Relaxed structures: Nb3WO8

Biaxial strain was applied to Nb3WO8 in the (010) plane. Positive strain is tensile. Indices refer to the conventional cell of the ordered crystal (Cmmm). On the tetragonal axes of the simpler crystal in which Nb and W aren't told apart, (010) is of the type {110}. The atoms and the rest of the lattice relaxed, so that the only stress is the imposed one.

Nb3WO8 (Cmmm), -2% biaxial strain in the (010) plane, relaxed in r2SCAN (VASP):
{"group": "Cmmm", "cell": {"a": 6.847, "b": 7.067, "c": 5.584}, "sites": [["Nb", "2d", 0, 0, 0.5], ["Nb", "4l", 0, 0.5, 0.2452], ["O", "4g", 0.2213, 0.5, 0], ["O", "4h", 0.2136, 0.5, 0.5], ["O", "8n", 0, 0.2136, 0.2442], ["W", "2a", 0, 0, 0]]}

Nb3WO8 (Cmmm), -2% biaxial strain in the (010) plane, relaxed in PBEsol (Quantum ESPRESSO):
{"group": "Cmmm", "cell": {"a": 6.838, "b": 7.052, "c": 5.53}, "sites": [["Nb", "2d", 0, 0, 0.5], ["Nb", "4l", 0, 0.5, 0.2479], ["O", "4g", 0.2195, 0.5, 0], ["O", "4h", 0.214, 0.5, 0.5], ["O", "8n", 0, 0.2134, 0.2433], ["W", "2a", 0, 0, 0]]}

Nb3WO8 (Cmmm), -1% biaxial strain in the (010) plane, relaxed in r2SCAN (VASP):
{"group": "Cmmm", "cell": {"a": 6.917, "b": 7.044, "c": 5.641}, "sites": [["Nb", "2d", 0, 0, 0.5], ["Nb", "4l", 0, 0.5, 0.2405], ["O", "4g", 0.2228, 0.5, 0], ["O", "4h", 0.2124, 0.5, 0.5], ["O", "8n", 0, 0.2124, 0.244], ["W", "2a", 0, 0, 0]]}

Nb3WO8 (Cmmm), -1% biaxial strain in the (010) plane, relaxed in PBEsol (Quantum ESPRESSO):
{"group": "Cmmm", "cell": {"a": 6.908, "b": 7.027, "c": 5.587}, "sites": [["Nb", "2d", 0, 0, 0.5], ["Nb", "4l", 0, 0.5, 0.2479], ["O", "4g", 0.2195, 0.5, 0], ["O", "4h", 0.2137, 0.5, 0.5], ["O", "8n", 0, 0.2125, 0.2428], ["W", "2a", 0, 0, 0]]}

Nb3WO8 (Cmmm), +1% biaxial strain in the (010) plane, relaxed in r2SCAN (VASP):
{"group": "Cmmm", "cell": {"a": 6.991, "b": 7.056, "c": 5.755}, "sites": [["Nb", "2d", 0, 0, 0.5], ["Nb", "4l", 0, 0.5, 0.236], ["O", "4i", 0, 0.2756, 0], ["O", "4j", 0, 0.2888, 0.5], ["O", "8o", 0.2103, 0, 0.2436], ["W", "2a", 0, 0, 0]]}

Nb3WO8 (Cmmm), +1% biaxial strain in the (010) plane, relaxed in PBEsol (Quantum ESPRESSO):
{"group": "Cmmm", "cell": {"a": 6.974, "b": 7.048, "c": 5.7}, "sites": [["Nb", "2d", 0, 0, 0.5], ["Nb", "4l", 0, 0.5, 0.2483], ["O", "4i", 0, 0.2808, 0], ["O", "4j", 0, 0.2869, 0.5], ["O", "8o", 0.2108, 0, 0.2419], ["W", "2a", 0, 0, 0]]}

Nb3WO8 (Cmmm), +2% biaxial strain in the (010) plane, relaxed in r2SCAN (VASP):
{"group": "Cmmm", "cell": {"a": 6.963, "b": 7.126, "c": 5.812}, "sites": [["Nb", "2d", 0, 0, 0.5], ["Nb", "4l", 0, 0.5, 0.2344], ["O", "4i", 0, 0.2751, 0], ["O", "4j", 0, 0.2892, 0.5], ["O", "8o", 0.2093, 0, 0.2435], ["W", "2a", 0, 0, 0]]}

Nb3WO8 (Cmmm), +2% biaxial strain in the (010) plane, relaxed in PBEsol (Quantum ESPRESSO):
{"group": "Cmmm", "cell": {"a": 6.946, "b": 7.117, "c": 5.756}, "sites": [["Nb", "2d", 0, 0, 0.5], ["Nb", "4l", 0, 0.5, 0.2488], ["O", "4i", 0, 0.2809, 0], ["O", "4j", 0, 0.2872, 0.5], ["O", "8o", 0.2099, 0, 0.2414], ["W", "2a", 0, 0, 0]]}

Nb3WO8 (Cmmm), +2% biaxial strain in the (010) plane, other dimensions held, relaxed in r2SCAN (VASP):
{"group": "Cmmm", "cell": {"a": 7.018, "b": 7.126, "c": 5.812}, "sites": [["Nb", "2d", 0, 0, 0.5], ["Nb", "4l", 0, 0.5, 0.2343], ["O", "4i", 0, 0.2751, 0], ["O", "4j", 0, 0.2893, 0.5], ["O", "8o", 0.2093, 0, 0.2432], ["W", "2a", 0, 0, 0]]}

Nb3WO8 (Cmmm), +2% biaxial strain in the (010) plane, other dimensions held, relaxed in PBEsol (Quantum ESPRESSO):
{"group": "Cmmm", "cell": {"a": 7.001, "b": 7.117, "c": 5.756}, "sites": [["Nb", "2d", 0, 0, 0.5], ["Nb", "4l", 0, 0.5, 0.2481], ["O", "4i", 0, 0.2809, 0], ["O", "4j", 0, 0.2876, 0.5], ["O", "8o", 0.2098, 0, 0.2415], ["W", "2a", 0, 0, 0]]}
